Relaxed structures from a DFT study of P on Mg's site in MgF2 (P42/mnm)

They can include metastable forms and reference structures, such as a clean host or a free molecule. Learned potentials proposed many of the starting structures, and made any amorphous part.

A periodic cell (F52Mg25P, charge +2, atomic moments summing to 0.8 μB), relaxed in r2SCAN:
78
Lattice="9.2388 0 -3.0447 0 4.6194 -9.1341 4.6194 9.2388 0" pbc="T T T"
F 10.181 8.274 -10.665
F 10.157 12.947 -10.664
F 8.333 5.518 -10.567
Mg 6.881 6.974 -10.639
F 8.407 10.087 -10.629
Mg 11.482 11.505 -10.573
F 10.64 5.974 -9.153
F 12.466 12.477 -9.151
Mg 4.634 4.627 -9.134
F 1.248 5.843 -9.135
F 6.016 6.028 -9.128
F 3.165 7.793 -9.14
F 7.848 7.811 -9.125
Mg 9.293 9.149 -9.107
Mg 4.592 9.235 -9.146
F 10.627 10.612 -9.087
F 6.02 10.663 -9.14
F 7.824 12.454 -9.142
Mg 9.169 4.68 -8.976
F 5.393 13.08 -7.939
F 12.933 10.201 -7.685
F 5.509 3.711 -7.609
F 3.674 5.523 -7.638
Mg 6.903 6.953 -7.583
F 5.506 8.349 -7.637
F 10.179 8.281 -7.575
F 8.385 10.08 -7.61
F 3.695 10.188 -7.65
Mg 7.058 11.432 -7.635
Mg 11.522 11.569 -7.586
F 8.285 5.547 -7.518
Mg 2.374 6.96 -7.543
F 5.989 10.707 -6.158
F 7.828 3.21 -6.059
F 3.156 3.258 -6.15
Mg 4.606 4.637 -6.095
F 5.989 6.045 -6.071
F 10.628 5.988 -6.108
F 7.836 7.848 -6.063
F 3.232 7.86 -6.055
Mg 9.266 9.207 -6.061
Mg 4.622 9.268 -6.132
F 10.652 10.623 -6.063
Mg 9.21 4.609 -6.033
Mg 2.303 2.318 -4.597
F 5.508 3.743 -4.56
F 3.704 5.544 -4.573
Mg 2.324 6.911 -4.558
Mg 6.919 6.943 -4.558
Mg 11.488 6.884 -4.624
F 5.53 8.372 -4.586
F 12.959 10.138 -4.633
F 8.324 10.16 -4.575
Mg 6.87 2.355 -4.548
F 0.876 3.697 -4.543
F 10.158 3.677 -4.544
F 8.335 5.54 -4.503
F 10.171 8.322 -4.519
Mg 4.558 9.303 -3.187
F 3.217 3.248 -3.093
Mg 4.604 4.663 -3.052
P 9.219 0.017 -3.042
F 1.4 1.37 -3.032
F 6.032 1.391 -3.026
F 7.86 3.184 -3.029
Mg 9.274 4.594 -3.032
F 5.982 6.097 -2.986
F 10.69 6.057 -3.032
F 3.256 7.84 -3.008
F 7.782 7.874 -2.985
F 12.628 8.004 -3.043
Mg 9.215 9.257 -3.036
Mg 2.363 2.359 -1.603
F 3.677 0.912 -1.501
F 5.499 3.738 -1.532
F 3.691 5.564 -1.502
Mg 7.055 6.806 -1.51
F 5.392 8.463 -1.191

A periodic cell (F52Mg25P, charge -2, atomic moments summing to 0.5 μB), relaxed in r2SCAN:
78
Lattice="9.2388 0 -3.0447 0 4.6194 -9.1341 4.6194 9.2388 0" pbc="T T T"
Mg 6.906 6.919 -10.688
F 10.161 8.32 -10.652
F 8.359 10.117 -10.67
Mg 11.498 11.449 -10.631
F 10.05 12.809 -10.595
F 8.402 5.877 -10.261
Mg 9.275 4.624 -9.179
F 5.957 6.021 -9.158
F 1.487 6.073 -9.164
Mg 4.576 4.599 -9.14
F 10.706 6.026 -9.074
F 3.255 7.853 -9.145
F 7.728 7.965 -9.092
Mg 4.628 9.238 -9.136
Mg 9.234 9.189 -9.143
F 10.639 10.575 -9.099
F 6.013 10.655 -9.131
F 7.877 12.39 -9.129
F 12.434 12.443 -9.127
Mg 6.933 6.904 -7.652
F 12.961 10.135 -7.663
F 5.537 3.71 -7.645
F 3.728 5.509 -7.599
F 8.341 5.531 -7.589
Mg 2.266 6.857 -7.643
F 5.523 8.304 -7.614
F 10.149 8.303 -7.619
F 3.708 10.102 -7.592
F 8.353 10.118 -7.629
Mg 6.99 11.515 -7.596
Mg 11.562 11.536 -7.609
F 1.243 3.678 -7.2
F 7.781 3.298 -6.144
Mg 4.639 4.617 -6.112
Mg 9.248 4.6 -6.114
F 6.026 6.027 -6.117
F 10.655 5.99 -6.115
F 3.234 7.815 -6.123
F 7.844 7.812 -6.118
Mg 4.638 9.201 -6.091
Mg 9.23 9.217 -6.105
F 6.091 10.536 -6.085
F 10.557 10.675 -6.128
F 3.413 3.085 -6.027
F 12.872 10.307 -4.898
Mg 2.332 2.29 -4.587
Mg 6.898 2.335 -4.599
F 10.161 3.698 -4.604
F 5.606 3.812 -4.632
F 3.735 5.505 -4.57
F 8.351 5.505 -4.591
Mg 2.342 6.92 -4.584
Mg 6.954 6.916 -4.573
Mg 11.57 6.87 -4.604
F 5.54 8.287 -4.604
F 10.155 8.29 -4.637
F 8.306 10.057 -4.576
F 0.921 3.682 -4.536
F 1.437 1.4 -3.102
F 5.652 1.8 -3.114
F 3.236 3.202 -3.053
F 7.816 3.215 -3.068
Mg 4.669 4.562 -3.063
Mg 9.242 4.554 -3.068
F 6.105 5.924 -3.082
F 10.63 5.948 -3.064
F 3.228 7.817 -3.117
F 7.98 7.76 -3.108
Mg 9.344 9.237 -3.059
P 13.023 8.329 -3.017
Mg 4.647 9.24 -3.025
F 11.693 9.358 -2.835
F 5.718 8.226 -1.864
F 3.729 0.858 -1.555
F 3.723 5.467 -1.577
Mg 6.991 6.91 -1.554
Mg 2.3 2.249 -1.527
F 5.573 3.761 -1.491
